Relaxed structures: Pb3CdSeTe3

Hydrostatic pressure was applied to Pb3CdSeTe3. The atoms and the lattice relaxed at each pressure.

Pb3CdSeTe3 (Cm), relaxed in HSE06 (VASP):
{"group": "Cm", "cell": {"a": 14.772, "b": 4.429, "c": 7.922, "beta": 98.09}, "sites": [["Cd", "2a", 0.3604, 0, 0.0759], ["Pb", "2a", 0.1246, 0, 0.3683], ["Pb", "2a", 0.1286, 0.5, 0.8685], ["Pb", "2a", 0.3694, 0.5, 0.6273], ["Se", "2a", 0.2505, 0, 0.764], ["Te", "2a", 0.0053, 0.5, 0.519], ["Te", "2a", 0.2679, 0.5, 0.252], ["Te", "2a", 0.4933, 0.5, 0.0251]]}

Pb3CdSeTe3 (Cm), at 2 GPa, relaxed in HSE06 (VASP):
{"group": "Cm", "cell": {"a": 14.569, "b": 4.398, "c": 7.677, "beta": 99.38}, "sites": [["Cd", "2a", 0.3701, 0, 0.1024], ["Pb", "2a", 0.1277, 0.5, 0.8665], ["Pb", "2a", 0.1298, 0, 0.3833], ["Pb", "2a", 0.3694, 0.5, 0.6348], ["Se", "2a", 0.2505, 0, 0.7637], ["Te", "2a", 0.262, 0.5, 0.2407], ["Te", "2a", 0.4952, 0.5, 0.0166], ["Te", "2a", 0.4953, 0, 0.492]]}

Pb3CdSeTe3 (Cm), at 2 GPa, relaxed in PBEsol (VASP):
{"group": "Cm", "cell": {"a": 14.406, "b": 4.365, "c": 7.575, "beta": 99.46}, "sites": [["Cd", "2a", 0.3719, 0, 0.1064], ["Pb", "2a", 0.1263, 0.5, 0.8651], ["Pb", "2a", 0.132, 0, 0.3872], ["Pb", "2a", 0.3688, 0.5, 0.636], ["Se", "2a", 0.2508, 0, 0.765], ["Te", "2a", 0.2613, 0.5, 0.2379], ["Te", "2a", 0.4931, 0, 0.4865], ["Te", "2a", 0.4958, 0.5, 0.0158]]}

Pb3CdSeTe3 (Cm), at 2 GPa, relaxed in r2SCAN (VASP):
{"group": "Cm", "cell": {"a": 14.608, "b": 4.409, "c": 7.696, "beta": 99.51}, "sites": [["Cd", "2a", 0.3712, 0, 0.1054], ["Pb", "2a", 0.1277, 0.5, 0.8663], ["Pb", "2a", 0.13, 0, 0.384], ["Pb", "2a", 0.3689, 0.5, 0.6347], ["Se", "2a", 0.251, 0, 0.7645], ["Te", "2a", 0.2613, 0.5, 0.2393], ["Te", "2a", 0.4947, 0, 0.4909], ["Te", "2a", 0.4952, 0.5, 0.015]]}

Pb3CdSeTe3 (Cm), at 4 GPa, relaxed in HSE06 (VASP):
{"group": "Cm", "cell": {"a": 14.405, "b": 4.356, "c": 7.575, "beta": 99.47}, "sites": [["Cd", "2a", 0.3715, 0, 0.1057], ["Pb", "2a", 0.127, 0.5, 0.866], ["Pb", "2a", 0.131, 0, 0.3856], ["Pb", "2a", 0.3691, 0.5, 0.6356], ["Se", "2a", 0.2506, 0, 0.7642], ["Te", "2a", 0.261, 0.5, 0.2391], ["Te", "2a", 0.4938, 0, 0.4884], ["Te", "2a", 0.496, 0.5, 0.0155]]}

Pb3CdSeTe3 (Cm), at 4 GPa, relaxed in PBEsol (VASP):
{"group": "Cm", "cell": {"a": 14.249, "b": 4.324, "c": 7.484, "beta": 99.46}, "sites": [["Cd", "2a", 0.3723, 0, 0.1066], ["Pb", "2a", 0.1256, 0.5, 0.8644], ["Pb", "2a", 0.1328, 0, 0.3885], ["Pb", "2a", 0.3686, 0.5, 0.6364], ["Se", "2a", 0.2509, 0, 0.7658], ["Te", "2a", 0.2609, 0.5, 0.2374], ["Te", "2a", 0.4924, 0, 0.4848], ["Te", "2a", 0.4965, 0.5, 0.0161]]}

Pb3CdSeTe3 (Cm), at 4 GPa, relaxed in r2SCAN (VASP):
{"group": "Cm", "cell": {"a": 14.442, "b": 4.368, "c": 7.594, "beta": 99.55}, "sites": [["Cd", "2a", 0.3721, 0, 0.1073], ["Pb", "2a", 0.1269, 0.5, 0.8658], ["Pb", "2a", 0.1312, 0, 0.3862], ["Pb", "2a", 0.3687, 0.5, 0.6354], ["Se", "2a", 0.251, 0, 0.7649], ["Te", "2a", 0.2606, 0.5, 0.2381], ["Te", "2a", 0.4935, 0, 0.4879], ["Te", "2a", 0.4959, 0.5, 0.0145]]}

Pb3CdSeTe3 (Cm), at 6 GPa, relaxed in HSE06 (VASP):
{"group": "Cm", "cell": {"a": 14.258, "b": 4.32, "c": 7.489, "beta": 99.45}, "sites": [["Cd", "2a", 0.3719, 0, 0.1061], ["Pb", "2a", 0.1264, 0.5, 0.8654], ["Pb", "2a", 0.1318, 0, 0.3869], ["Pb", "2a", 0.3689, 0.5, 0.636], ["Se", "2a", 0.2507, 0, 0.7647], ["Te", "2a", 0.2607, 0.5, 0.2386], ["Te", "2a", 0.493, 0, 0.4867], ["Te", "2a", 0.4967, 0.5, 0.0156]]}

Pb3CdSeTe3 (Cm), at 6 GPa, relaxed in PBEsol (VASP):
{"group": "Cm", "cell": {"a": 14.109, "b": 4.291, "c": 7.405, "beta": 99.41}, "sites": [["Cd", "2a", 0.3724, 0, 0.1064], ["Pb", "2a", 0.1251, 0.5, 0.8636], ["Pb", "2a", 0.1334, 0, 0.3896], ["Pb", "2a", 0.3685, 0.5, 0.6368], ["Se", "2a", 0.2509, 0, 0.7665], ["Te", "2a", 0.2607, 0.5, 0.2371], ["Te", "2a", 0.4918, 0, 0.4836], ["Te", "2a", 0.4971, 0.5, 0.0165]]}

Pb3CdSeTe3 (Cm), at 6 GPa, relaxed in r2SCAN (VASP):
{"group": "Cm", "cell": {"a": 14.298, "b": 4.33, "c": 7.512, "beta": 99.56}, "sites": [["Cd", "2a", 0.3724, 0, 0.1077], ["Pb", "2a", 0.1264, 0.5, 0.8651], ["Pb", "2a", 0.132, 0, 0.3874], ["Pb", "2a", 0.3685, 0.5, 0.6357], ["Se", "2a", 0.2511, 0, 0.7655], ["Te", "2a", 0.2602, 0.5, 0.2377], ["Te", "2a", 0.4929, 0, 0.4865], ["Te", "2a", 0.4965, 0.5, 0.0145]]}
